Relaxed structures: Ti2Ag

In Ti2Ag, one Ag atom in 9 was replaced by Fe, Sb or W. All runs used one cell of 27 atoms, in which the atoms and the lattice relaxed.

Fe substituting for Ag in Ti2Ag (I4/mmm), 1 in 9, spin-polarized, relaxed in r2SCAN:
{"group": "I4/mmm", "cell": {"a": 8.821, "c": 11.736}, "sites": [["Ag", "8h", 0.1657, 0.1657, 0.5], ["Ag", "8i", 0, 0.333, 0], ["Fe", "2a", 0, 0, 0], ["Ti", "4e", 0, 0, 0.3264], ["Ti", "16m", 0.1649, 0.1649, 0.1678], ["Ti", "16n", 0, 0.3331, 0.3281]]}

Fe substituting for Ag in Ti2Ag (I4/mmm), 1 in 9, spin-polarized, relaxed in PBEsol:
{"group": "I4/mmm", "cell": {"a": 8.823, "c": 11.326}, "sites": [["Ag", "8h", 0.1627, 0.1627, 0.5], ["Ag", "8i", 0, 0.3374, 0], ["Fe", "2a", 0, 0, 0], ["Ti", "4e", 0, 0, 0.3211], ["Ti", "16m", 0.1648, 0.1648, 0.1616], ["Ti", "16n", 0, 0.331, 0.3269]]}

Fe substituting for Ag in Ti2Ag (I4/mmm), 1 in 9, spin-polarized, relaxed in HSE06:
{"group": "I4/mmm", "cell": {"a": 8.83, "c": 11.752}, "sites": [["Ag", "8h", 0.1661, 0.1661, 0.5], ["Ag", "8i", 0, 0.3336, 0], ["Fe", "2a", 0, 0, 0], ["Ti", "4e", 0, 0, 0.3256], ["Ti", "16m", 0.1652, 0.1652, 0.1701], ["Ti", "16n", 0, 0.3331, 0.3271]]}

Sb substituting for Ag in Ti2Ag (I4/mmm), 1 in 9, relaxed in r2SCAN:
{"group": "I4/mmm", "cell": {"a": 8.776, "c": 12.119}, "sites": [["Ag", "8h", 0.166, 0.166, 0.5], ["Ag", "8i", 0, 0.3376, 0], ["Sb", "2a", 0, 0, 0], ["Ti", "4e", 0, 0, 0.3294], ["Ti", "16m", 0.1683, 0.1683, 0.1722], ["Ti", "16n", 0, 0.3325, 0.3278]]}

Sb substituting for Ag in Ti2Ag (I4/mmm), 1 in 9, relaxed in PBEsol:
{"group": "I4/mmm", "cell": {"a": 8.605, "c": 12.223}, "sites": [["Ag", "8h", 0.1662, 0.1662, 0.5], ["Ag", "8i", 0, 0.3371, 0], ["Sb", "2a", 0, 0, 0], ["Ti", "4e", 0, 0, 0.3294], ["Ti", "16m", 0.1678, 0.1678, 0.1725], ["Ti", "16n", 0, 0.3327, 0.3278]]}

Sb substituting for Ag in Ti2Ag (I4/mmm), 1 in 9, relaxed in HSE06:
{"group": "I4/mmm", "cell": {"a": 8.868, "c": 11.879}, "sites": [["Ag", "8h", 0.1657, 0.1657, 0.5], ["Ag", "8i", 0, 0.3372, 0], ["Sb", "2a", 0, 0, 0], ["Ti", "4e", 0, 0, 0.3275], ["Ti", "16m", 0.1691, 0.1691, 0.1724], ["Ti", "16n", 0, 0.3321, 0.3265]]}

W substituting for Ag in Ti2Ag (I4/mmm), 1 in 9, relaxed in r2SCAN:
{"group": "I4/mmm", "cell": {"a": 8.989, "c": 11.333}, "sites": [["Ag", "8h", 0.1605, 0.1605, 0.5], ["Ag", "8i", 0, 0.3423, 0], ["Ti", "4e", 0, 0, 0.3151], ["Ti", "16m", 0.1667, 0.1667, 0.16], ["Ti", "16n", 0, 0.3311, 0.3266], ["W", "2a", 0, 0, 0]]}

W substituting for Ag in Ti2Ag (I4/mmm), 1 in 9, relaxed in PBEsol:
{"group": "I4/mmm", "cell": {"a": 8.912, "c": 11.22}, "sites": [["Ag", "8h", 0.1603, 0.1603, 0.5], ["Ag", "8i", 0, 0.3423, 0], ["Ti", "4e", 0, 0, 0.3146], ["Ti", "16m", 0.1671, 0.1671, 0.1596], ["Ti", "16n", 0, 0.3307, 0.3264], ["W", "2a", 0, 0, 0]]}

W substituting for Ag in Ti2Ag (I4/mmm), 1 in 9, relaxed in HSE06:
{"group": "I4/mmm", "cell": {"a": 8.943, "c": 11.448}, "sites": [["Ag", "8h", 0.1615, 0.1615, 0.5], ["Ag", "8i", 0, 0.3417, 0], ["Ti", "4e", 0, 0, 0.3151], ["Ti", "16m", 0.1661, 0.1661, 0.1623], ["Ti", "16n", 0, 0.3314, 0.3255], ["W", "2a", 0, 0, 0]]}
